Relaxed structures: RhNi4Cu4

Films of RhNi4Cu4 with (001) faces were cut to different thicknesses. Each has the bulk's composition, and bare surfaces. Indices refer to the conventional cell of the ordered crystal (I4/mmm). The in-plane lattice was held at the bulk's, and all atoms relaxed.

The (001) surface of RhNi4Cu4 (I4/mmm), 3.5 Å film, spin-polarized, relaxed in PBEsol:
18
Lattice="7.5514 0 0 0 7.5514 0 0 0 14.7593" pbc="T T F"
Cu 3.776 1.216 6.489
Cu 1.216 3.776 6.489
Rh 3.776 3.776 6.451
Cu 6.336 3.776 6.489
Cu 3.776 6.336 6.489
Ni 1.239 1.239 6.628
Ni 6.313 1.239 6.628
Ni 1.239 6.313 6.628
Ni 6.313 6.313 6.628
Ni 2.537 2.537 8.131
Ni 5.014 2.537 8.131
Ni 2.537 5.014 8.131
Ni 5.014 5.014 8.131
Rh 0 0 8.308
Cu 2.56 0 8.27
Cu 4.991 0 8.27
Cu 0 2.56 8.27
Cu 0 4.991 8.27

The (001) surface of RhNi4Cu4 (I4/mmm), 5.3 Å film, spin-polarized, relaxed in PBEsol:
27
Lattice="7.5514 0 0 0 7.5514 0 0 0 16.5185" pbc="T T F"
Cu 3.776 1.237 6.518
Cu 1.237 3.776 6.518
Rh 3.776 3.776 6.462
Cu 6.315 3.776 6.518
Cu 3.776 6.315 6.518
Ni 1.259 1.259 6.561
Ni 6.293 1.259 6.561
Ni 1.259 6.293 6.561
Ni 6.293 6.293 6.561
Rh 0 0 8.259
Cu 2.539 0 8.259
Cu 5.012 0 8.259
Cu 0 2.539 8.259
Ni 2.526 2.526 8.259
Ni 5.025 2.526 8.259
Cu 0 5.012 8.259
Ni 2.526 5.025 8.259
Ni 5.025 5.025 8.259
Cu 3.776 1.237 10
Ni 1.259 1.259 9.957
Ni 6.293 1.259 9.957
Cu 1.237 3.776 10
Cu 6.315 3.776 10
Ni 1.259 6.293 9.957
Cu 3.776 6.315 10
Ni 6.293 6.293 9.957
Rh 3.776 3.776 10.057

The (001) surface of RhNi4Cu4 (I4/mmm), 7.0 Å film, spin-polarized, relaxed in PBEsol:
36
Lattice="7.5514 0 0 0 7.5514 0 0 0 18.2778" pbc="T T F"
Cu 3.776 1.234 6.518
Cu 1.234 3.776 6.518
Rh 3.776 3.776 6.516
Cu 6.318 3.776 6.518
Cu 3.776 6.318 6.518
Ni 1.255 1.255 6.577
Ni 6.297 1.255 6.577
Ni 1.255 6.297 6.577
Ni 6.297 6.297 6.577
Ni 2.508 2.508 8.24
Ni 5.043 2.508 8.24
Ni 2.508 5.043 8.24
Ni 5.043 5.043 8.24
Rh 0 0 8.259
Cu 2.533 0 8.264
Cu 5.018 0 8.264
Cu 0 2.533 8.264
Cu 0 5.018 8.264
Cu 3.776 1.242 10.014
Ni 1.268 1.268 10.037
Ni 6.284 1.268 10.037
Cu 1.242 3.776 10.014
Rh 3.776 3.776 10.018
Cu 6.309 3.776 10.014
Ni 1.268 6.284 10.037
Cu 3.776 6.309 10.014
Ni 6.284 6.284 10.037
Ni 2.521 2.521 11.701
Ni 5.03 2.521 11.701
Ni 2.521 5.03 11.701
Ni 5.03 5.03 11.701
Rh 0 0 11.762
Cu 2.542 0 11.76
Cu 5.01 0 11.76
Cu 0 2.542 11.76
Cu 0 5.01 11.76
